Computed properties of Ni3ZnAg2Cu9 (Cm)

This crystal was built from NiAgCu3 (R3m; itself made from Cu by substitution) by replacing 33.3% of the Ag by Al in an ordered pattern, then replacing Al by Zn.

Method
The DFT code relaxed the cell in PBEsol, with the DFT code's soft PAW datasets, plane waves to 420 eV, Gaussian smearing of 0.1 eV. That geometry also served for the hybrid HSE06. A copy was also relaxed with the machine-learned potential PET-OMat-S.

Computing times, on virtual CPUs of a shared AMD EPYC server
Method | k-points | One run
PBEsol | 8×8×3 | 2.7 min on 1 CPU
r2SCAN | 8×8×3 | 1.8 min on 1 CPU
HSE06 | 8×8×3 | 1.7 min on 12 CPUs
HISS | 8×8×3 | 1.9 min on 12 CPUs
PET-OMat-S | n/a | under 1 s on 1 CPU
One run is the wall time to compute the 15-atom cell from scratch, at fixed geometry with those k-points, plus any analysis of its bands, orbitals and charges, which differs between methods.

The properties listed below are for a state with no moment on Ni. HSE06 tends to make a metal's bands too wide and its moments too large, so a GGA is often nearer to measurement. The density of states is a broadened average over interpolated bands, and can be 20% or more from the value at the Fermi level itself.

Structure
The crystal is monoclinic (Cm). Its primitive cell in POSCAR format:
Ni3ZnAg2Cu9
1.0
3.8662 -2.2322 0.0025
-3.8657 -2.2312 -0.0013
1.2837 -0.7411 -10.4313
Ni Cu Zn Ag
3 9 1 2
Direct
0.9986 0 0.0118
0.3292 0.6696 0.0118
0.6597 0.3304 0.0118
0.2664 0.3337 0.2008
0.6 0 0.2007
0.9328 0.6663 0.2008
0.5352 0.6665 0.3947
0.8687 0.3335 0.3947
0.2017 0 0.3945
0.1426 0.6719 0.588
0.4707 0.3281 0.588
0.7993 0 0.588
0.3953 0 0.814
0.7332 0.6666 0.8002
0.0667 0.3334 0.8002

Properties
Property | PBEsol | HSE06 | PET-OMat-S
Formation energy (eV/atom) | 0.056 | n/a | 0.057
Volume per atom (Å³) | 12.00 | n/a | 12.54
Bulk modulus (GPa) | n/a | n/a | 139
Density of states within 0.4 eV of E_F (states/eV per atom) | 0.54 | 0.34 | n/a

It has no band gap in PBEsol. It has none in HSE06 or HISS either.

Stability
At 0 K, PET-OMat-S finds no imaginary vibration in a supercell of 60 atoms. In PBEsol it is unstable against its elements.